Relaxed structures: Pt3PdSi4

In Pt3PdSi4, one Si atom in 16 (site 3 of 4) was replaced by Ga or Sb. All runs used one cell of 32 atoms, in which the atoms and the lattice relaxed.

Pt3PdSi4 (Pm), relaxed in PBEsol:
{"group": "Pm", "cell": {"a": 5.557, "b": 3.587, "c": 5.94, "beta": 90.07}, "sites": [["Pd", "1a", 0.0007, 0, 0.1922], ["Pt", "1a", 0.5001, 0, 0.3056], ["Pt", "1b", 0.0001, 0.5, 0.8118], ["Pt", "1b", 0.4992, 0.5, 0.6908], ["Si", "1a", 0.1774, 0, 0.5831], ["Si", "1a", 0.6787, 0, 0.9167], ["Si", "1b", 0.3243, 0.5, 0.0829], ["Si", "1b", 0.8195, 0.5, 0.417]]}

Ga substituting for Si (site 3 of 4) in Pt3PdSi4 (Pm), 1 in 16, relaxed in PBEsol:
32
Lattice="-5.5761 0 5.969 5.598 0 5.9896 -5.5871 7.1118 -0.0103" pbc="T T T"
Pt -2.805 1.771 1.846
Pt -2.768 5.302 1.837
Ga 1.001 0 2.485
Si -4.583 3.571 2.494
Si -6.591 5.355 3.446
Si -1.004 1.757 3.457
Si -1.001 5.328 3.481
Pt -2.795 0 4.167
Pt 2.851 0 4.203
Pt -2.789 3.552 4.155
Pd 0.01 3.524 4.805
Pd -5.577 3.588 4.794
Pd -0.012 0 4.866
Si -3.776 1.784 5.507
Si 1.812 1.762 5.487
Si -3.775 5.349 5.477
Si -7.374 3.552 6.439
Si -1.787 3.56 6.449
Si -1.79 0 6.489
Si 3.834 0 6.489
Pt -5.614 1.849 7.054
Pt 0.028 1.78 7.119
Pt -5.559 5.332 7.109
Pt -0.027 5.263 7.064
Pt -2.757 1.81 7.817
Pt -2.794 5.341 7.825
Si 1.015 0 8.489
Si -4.572 3.54 8.473
Si -0.99 1.784 9.461
Pt -2.778 3.56 10.134
Pd 0.041 0 10.81
Si -3.765 5.328 11.486

Ga substituting for Si (site 3 of 4) in Pt3PdSi4 (Pm), 1 in 16, relaxed in r2SCAN:
32
Lattice="-5.6075 0 6.0029 5.6335 0 6.0274 -5.6205 7.1204 -0.0122" pbc="T T T"
Pt -2.804 1.772 1.848
Pt -2.769 5.309 1.838
Ga 1.016 0 2.507
Si -4.605 3.575 2.514
Si -1.013 1.76 3.462
Si -1.013 5.335 3.486
Si -6.634 5.36 3.45
Pt -2.83 0 4.205
Pt 2.854 0 4.247
Pt -2.824 3.558 4.194
Pd -0.011 3.529 4.82
Pd -5.631 3.592 4.808
Pd -0.032 0 4.882
Si 1.826 1.765 5.534
Si -3.794 5.356 5.522
Si -3.794 1.786 5.551
Si -1.798 0 6.52
Si 3.864 0 6.524
Si -7.413 3.554 6.47
Si -1.793 3.566 6.483
Pt -5.627 1.856 7.1
Pt -0.007 5.265 7.113
Pt 0.05 1.78 7.171
Pt -5.57 5.34 7.159
Pt -2.756 1.811 7.853
Pt -2.791 5.349 7.863
Si 1.03 0 8.547
Si -4.592 3.545 8.529
Si -1 1.786 9.502
Pt -2.811 3.562 10.209
Pd 0.025 0 10.861
Si -3.781 5.334 11.566

Sb substituting for Si (site 3 of 4) in Pt3PdSi4 (Pm), 1 in 16, relaxed in PBEsol:
32
Lattice="-5.6007 0 5.9544 5.6362 0 5.9879 -5.6184 7.2269 -0.0167" pbc="T T T"
Pt -2.816 1.791 1.84
Pt -2.737 5.344 1.814
Sb 0.999 0 2.461
Si -4.603 3.598 2.464
Si -1.09 1.822 3.508
Si -6.709 5.405 3.492
Si -0.968 5.397 3.486
Pt -2.805 3.623 4.14
Pt -2.826 0 4.168
Pt 2.926 0 4.245
Pd 0.02 3.546 4.79
Pd -5.599 3.681 4.773
Pd -0.047 0 4.882
Si -3.798 1.835 5.466
Si 1.845 1.788 5.49
Si -3.773 5.439 5.473
Si -7.411 3.594 6.411
Si -1.793 3.633 6.428
Si -1.799 0 6.498
Si 3.862 0 6.503
Pt -5.659 1.955 7.001
Pt -0.04 5.272 7.017
Pt 0.059 1.774 7.113
Pt -5.559 5.453 7.096
Pt -2.719 1.882 7.785
Pt -2.799 5.436 7.811
Si -4.585 3.629 8.435
Si 1.033 0 8.481
Si -0.95 1.83 9.457
Pt -2.787 3.604 10.111
Pd 0.056 0 10.802
Si -3.78 5.392 11.437

Sb substituting for Si (site 3 of 4) in Pt3PdSi4 (Pm), 1 in 16, relaxed in r2SCAN:
32
Lattice="-5.6442 0 5.9965 5.6833 0 6.0332 -5.6637 7.223 -0.0184" pbc="T T T"
Pt -2.819 1.787 1.846
Pt -2.738 5.338 1.813
Sb 1.022 0 2.491
Si -4.637 3.589 2.489
Si -1.107 1.821 3.518
Si -6.771 5.402 3.5
Si -0.979 5.392 3.488
Pt -2.875 0 4.214
Pt -2.848 3.619 4.183
Pt 2.933 0 4.303
Pd -0.005 3.543 4.812
Pd -5.668 3.68 4.794
Pd -0.083 0 4.9
Si -3.825 1.837 5.523
Si 1.869 1.789 5.546
Si -3.795 5.434 5.528
Si -7.465 3.583 6.448
Si -1.813 0 6.536
Si 3.901 0 6.544
Si -1.802 3.64 6.467
Pt -5.684 1.959 7.058
Pt -0.02 5.264 7.076
Pt 0.089 1.762 7.172
Pt -5.574 5.461 7.153
Pt -2.719 1.885 7.828
Pt -2.8 5.436 7.861
Si -4.617 3.634 8.504
Si 1.047 0 8.555
Si -0.959 1.831 9.503
Pt -2.829 3.604 10.197
Pd 0.037 0 10.865
Si -3.806 5.386 11.538
